Computed properties of Zn3Sn2Se5 (I4/mmm)

Zn3Sn2Se5 was built from Pb3Sn2Se5 (I4/mmm; itself made from PbSe by substitution) by replacing Pb by Zn.

VASP relaxed the cell in r2SCAN, with PBE PAW potentials (Zn, Se, Sn_d), a 500 eV cutoff, Gaussian smearing of 0.1 eV. A copy was also relaxed with PBEsol (VASP) and the machine-learned potential PET-OMat-S.

Computing times, on virtual CPUs of a shared Intel Xeon server
Method | k-points | One run
r2SCAN (VASP) | 8×8×8 | 5.6 min on 8 CPUs
PBEsol (VASP) | 8×8×8 | 3 min on 2 CPUs
HSE06 (VASP) | 5×5×5 | 55 min on 16 CPUs
PET-OMat-S | n/a | under 1 s on 1 CPU
One run is the wall time to compute the 10-atom cell from scratch, at fixed geometry with those k-points, plus any analysis of its bands, orbitals and charges, which differs between methods.

A machine-learned potential finds that this structure, once disturbed, distorts and gains at least 129 meV per atom. The density of states is a broadened average over interpolated bands, and can be 20% or more from the value at the Fermi level itself.

The crystal is tetragonal (I4/mmm). Its primitive cell in POSCAR format:
Zn3Sn2Se5
1.0
0 -4.0098 0
-4.0098 0 0
2.0049 -2.0049 -13.8543
Se Sn Zn
5 2 3
Direct
0.5 0.5 0
0.8947 0.1053 0.2105
0.2941 0.7059 0.4118
0.7059 0.2941 0.5882
0.1053 0.8947 0.7895
0.6033 0.3967 0.7933
0.3967 0.6033 0.2067
0 0 0
0.7975 0.2025 0.4051
0.2025 0.7975 0.5949

Property | Method and value
Formation energy (eV/atom) | r2SCAN gives −0.406, PBEsol gives −0.360, PET-OMat-S gives −0.358
Volume per atom (Å³) | r2SCAN gives 22.28, PBEsol gives 21.67, PET-OMat-S gives 22.88
Density of states at E_F (states/eV per atom) | r2SCAN gives 0.19, PBEsol gives 0.21

It has no band gap in r2SCAN, and the states at the Fermi level are mainly Se p and Sn s.

At 0 K, PET-OMat-S finds it unstable, with imaginary vibration at the zone centre (down to 94i cm⁻¹).